Computed properties of Ba2FeCu3Ga10 (Cm)

This crystal was modelled from BaNi2Ga5 (Immm) by replacing Ni by Fe, then replacing 75% of the Fe by Cu in an ordered pattern.

How was it computed?
Our DFT code relaxed the cell in PBEsol, with our DFT code's soft PAW datasets, plane waves to 420 eV, Gaussian smearing of 0.1 eV. A copy was also relaxed with the hybrid HSE06 (our DFT code).

Computing times, on virtual CPUs of a shared AMD EPYC server
Method | k-points | One run
PBEsol (our DFT code) | 6×6×5 | 4.4 min on 1 CPU
r2SCAN (VASP) | 6×6×5 | not given
MGGAC (VASP) | 6×6×5 | not given
HSE06 (our DFT code) | 6×6×5 | 2.4 min on 16 CPUs
One run is the wall time to compute the 16-atom cell from scratch, at fixed geometry with those k-points, plus any analysis of its bands, orbitals and charges, which differs between methods.

The properties listed below are for a state with no moment on Fe. HSE06 tends to make a metal's bands too wide and its moments too large, so a GGA is often nearer to measurement. The density of states is a broadened average over interpolated bands, and can be 20% or more from the value at the Fermi level itself.

Where are the atoms?
data_Ba2FeCu3Ga10
_symmetry_space_group_name_H-M 'Cm'
_symmetry_Int_Tables_number 8
_cell_length_a 10.837
_cell_length_b 7.035
_cell_length_c 8.216
_cell_angle_alpha 90
_cell_angle_beta 112.08
_cell_angle_gamma 90
loop_
_atom_site_label
_atom_site_fract_x
_atom_site_fract_y
_atom_site_fract_z
Cu1 0.7332 0 0.6116
Cu2 0.7354 0 0.1235
Fe1 0.2767 0 0.888
Cu3 0.2638 0 0.378
Ga1 0.5026 0 0.9948
Ga2 0.4985 0 0.5109
Ga3 0.1643 0.3043 0.8318
Ga4 0.1511 0.3101 0.3274
Ga5 0.3367 0.1864 0.6749
Ga6 0.3439 0.1867 0.1633
Ba1 0.0011 0 0.9979
Ba2 0.9966 0 0.5004

What does the calculation predict?
Method | Formation energy (eV/atom) | Volume per atom (Å³) | Density of states within 0.4 eV of E_F (states/eV per atom)
PBEsol | −0.299 | 18.14 | 0.39
HSE06 | −0.192 | 18.80 | 0.27

It has no band gap in PBEsol, and the states at the Fermi level are mainly Ga p and Fe d. It has none in HSE06 either.

What is known of its stability?
At 0 K, the machine-learned potential PET-OMat-S finds no imaginary vibration in a supercell of 64 atoms. Its PBEsol energy of mixing from BaFe2Ga5 and BaCu2Ga5 in the Immm structure is −12 meV/atom.